Relaxed structures: Ga5Al3Se5S3

Hydrostatic pressure was applied to Ga5Al3Se5S3. The atoms and the lattice relaxed at each pressure.

Ga5Al3Se5S3 (P3m1), at 1.5 GPa, relaxed in r2SCAN+D3(BJ) (VASP):
{"group": "P3m1", "cell": {"a": 3.653, "c": 31.071}, "sites": [["Al", "1a", 0, 0, 0.4624], ["Al", "1b", "1/3", "2/3", 0.2115], ["Al", "1b", "1/3", "2/3", 0.2938], ["Ga", "1a", 0, 0, 0.0349], ["Ga", "1a", 0, 0, 0.5417], ["Ga", "1a", 0, 0, 0.9571], ["Ga", "1c", "2/3", "1/3", 0.7096], ["Ga", "1c", "2/3", "1/3", 0.7874], ["S", "1a", 0, 0, 0.6767], ["S", "1b", "1/3", "2/3", 0.431], ["S", "1c", "2/3", "1/3", 0.9242], ["Se", "1a", 0, 0, 0.1738], ["Se", "1a", 0, 0, 0.3315], ["Se", "1a", 0, 0, 0.8258], ["Se", "1b", "1/3", "2/3", 0.5803], ["Se", "1c", "2/3", "1/3", 0.0734]]}

Ga5Al3Se5S3 (P3m1), at 1.5 GPa, relaxed in rev-vdW-DF2 (VASP):
{"group": "P3m1", "cell": {"a": 3.677, "c": 31.051}, "sites": [["Al", "1a", 0, 0, 0.462], ["Al", "1b", "1/3", "2/3", 0.2111], ["Al", "1b", "1/3", "2/3", 0.2937], ["Ga", "1a", 0, 0, 0.0355], ["Ga", "1a", 0, 0, 0.5418], ["Ga", "1a", 0, 0, 0.9571], ["Ga", "1c", "2/3", "1/3", 0.7092], ["Ga", "1c", "2/3", "1/3", 0.7877], ["S", "1a", 0, 0, 0.6755], ["S", "1b", "1/3", "2/3", 0.4299], ["S", "1c", "2/3", "1/3", 0.9234], ["Se", "1a", 0, 0, 0.1726], ["Se", "1a", 0, 0, 0.3323], ["Se", "1a", 0, 0, 0.827], ["Se", "1b", "1/3", "2/3", 0.5814], ["Se", "1c", "2/3", "1/3", 0.0749]]}

Ga5Al3Se5S3 (P3m1), at 3 GPa, relaxed in r2SCAN+D3(BJ) (VASP):
{"group": "P3m1", "cell": {"a": 3.628, "c": 30.536}, "sites": [["Al", "1a", 0, 0, 0.4619], ["Al", "1b", "1/3", "2/3", 0.2107], ["Al", "1b", "1/3", "2/3", 0.294], ["Ga", "1a", 0, 0, 0.0353], ["Ga", "1a", 0, 0, 0.5421], ["Ga", "1a", 0, 0, 0.9566], ["Ga", "1c", "2/3", "1/3", 0.7094], ["Ga", "1c", "2/3", "1/3", 0.7881], ["S", "1a", 0, 0, 0.6758], ["S", "1b", "1/3", "2/3", 0.4298], ["S", "1c", "2/3", "1/3", 0.923], ["Se", "1a", 0, 0, 0.1723], ["Se", "1a", 0, 0, 0.3325], ["Se", "1a", 0, 0, 0.8273], ["Se", "1b", "1/3", "2/3", 0.5816], ["Se", "1c", "2/3", "1/3", 0.0746]]}

Ga5Al3Se5S3 (P3m1), at 3 GPa, relaxed in rev-vdW-DF2 (VASP):
{"group": "P3m1", "cell": {"a": 3.649, "c": 30.532}, "sites": [["Al", "1a", 0, 0, 0.4616], ["Al", "1b", "1/3", "2/3", 0.2107], ["Al", "1b", "1/3", "2/3", 0.2942], ["Ga", "1a", 0, 0, 0.0358], ["Ga", "1a", 0, 0, 0.5423], ["Ga", "1a", 0, 0, 0.9566], ["Ga", "1c", "2/3", "1/3", 0.7087], ["Ga", "1c", "2/3", "1/3", 0.788], ["S", "1a", 0, 0, 0.6743], ["S", "1b", "1/3", "2/3", 0.4288], ["S", "1c", "2/3", "1/3", 0.9221], ["Se", "1a", 0, 0, 0.1713], ["Se", "1a", 0, 0, 0.3335], ["Se", "1a", 0, 0, 0.8281], ["Se", "1b", "1/3", "2/3", 0.5827], ["Se", "1c", "2/3", "1/3", 0.076]]}

Ga5Al3Se5S3 (P3m1), at 4.5 GPa, relaxed in r2SCAN+D3(BJ) (VASP):
{"group": "P3m1", "cell": {"a": 3.605, "c": 30.144}, "sites": [["Al", "1a", 0, 0, 0.4615], ["Al", "1b", "1/3", "2/3", 0.2106], ["Al", "1b", "1/3", "2/3", 0.2944], ["Ga", "1a", 0, 0, 0.0358], ["Ga", "1a", 0, 0, 0.5424], ["Ga", "1a", 0, 0, 0.9564], ["Ga", "1c", "2/3", "1/3", 0.7088], ["Ga", "1c", "2/3", "1/3", 0.7881], ["S", "1a", 0, 0, 0.6747], ["S", "1b", "1/3", "2/3", 0.429], ["S", "1c", "2/3", "1/3", 0.9222], ["Se", "1a", 0, 0, 0.1716], ["Se", "1a", 0, 0, 0.3335], ["Se", "1a", 0, 0, 0.828], ["Se", "1b", "1/3", "2/3", 0.5825], ["Se", "1c", "2/3", "1/3", 0.0756]]}

Ga5Al3Se5S3 (P3m1), at 4.5 GPa, relaxed in rev-vdW-DF2 (VASP):
{"group": "P3m1", "cell": {"a": 3.622, "c": 30.151}, "sites": [["Al", "1a", 0, 0, 0.4614], ["Al", "1b", "1/3", "2/3", 0.2104], ["Al", "1b", "1/3", "2/3", 0.2945], ["Ga", "1a", 0, 0, 0.036], ["Ga", "1a", 0, 0, 0.5427], ["Ga", "1a", 0, 0, 0.9562], ["Ga", "1c", "2/3", "1/3", 0.7084], ["Ga", "1c", "2/3", "1/3", 0.7882], ["S", "1a", 0, 0, 0.6735], ["S", "1b", "1/3", "2/3", 0.4281], ["S", "1c", "2/3", "1/3", 0.9212], ["Se", "1a", 0, 0, 0.1704], ["Se", "1a", 0, 0, 0.3345], ["Se", "1a", 0, 0, 0.829], ["Se", "1b", "1/3", "2/3", 0.5837], ["Se", "1c", "2/3", "1/3", 0.0768]]}

Ga5Al3Se5S3 (P3m1), at 6 GPa, relaxed in r2SCAN+D3(BJ) (VASP):
{"group": "P3m1", "cell": {"a": 3.583, "c": 29.841}, "sites": [["Al", "1a", 0, 0, 0.4614], ["Al", "1b", "1/3", "2/3", 0.2104], ["Al", "1b", "1/3", "2/3", 0.2947], ["Ga", "1a", 0, 0, 0.036], ["Ga", "1a", 0, 0, 0.5426], ["Ga", "1a", 0, 0, 0.9562], ["Ga", "1c", "2/3", "1/3", 0.7084], ["Ga", "1c", "2/3", "1/3", 0.7882], ["S", "1a", 0, 0, 0.6739], ["S", "1b", "1/3", "2/3", 0.4284], ["S", "1c", "2/3", "1/3", 0.9216], ["Se", "1a", 0, 0, 0.1709], ["Se", "1a", 0, 0, 0.3343], ["Se", "1a", 0, 0, 0.8285], ["Se", "1b", "1/3", "2/3", 0.5832], ["Se", "1c", "2/3", "1/3", 0.0764]]}

Ga5Al3Se5S3 (P3m1), at 6 GPa, relaxed in rev-vdW-DF2 (VASP):
{"group": "P3m1", "cell": {"a": 3.598, "c": 29.855}, "sites": [["Al", "1a", 0, 0, 0.4613], ["Al", "1b", "1/3", "2/3", 0.2102], ["Al", "1b", "1/3", "2/3", 0.2946], ["Ga", "1a", 0, 0, 0.0362], ["Ga", "1a", 0, 0, 0.5429], ["Ga", "1a", 0, 0, 0.956], ["Ga", "1c", "2/3", "1/3", 0.7082], ["Ga", "1c", "2/3", "1/3", 0.7884], ["S", "1a", 0, 0, 0.6728], ["S", "1b", "1/3", "2/3", 0.4274], ["S", "1c", "2/3", "1/3", 0.9205], ["Se", "1a", 0, 0, 0.1697], ["Se", "1a", 0, 0, 0.3352], ["Se", "1a", 0, 0, 0.8297], ["Se", "1b", "1/3", "2/3", 0.5844], ["Se", "1c", "2/3", "1/3", 0.0776]]}
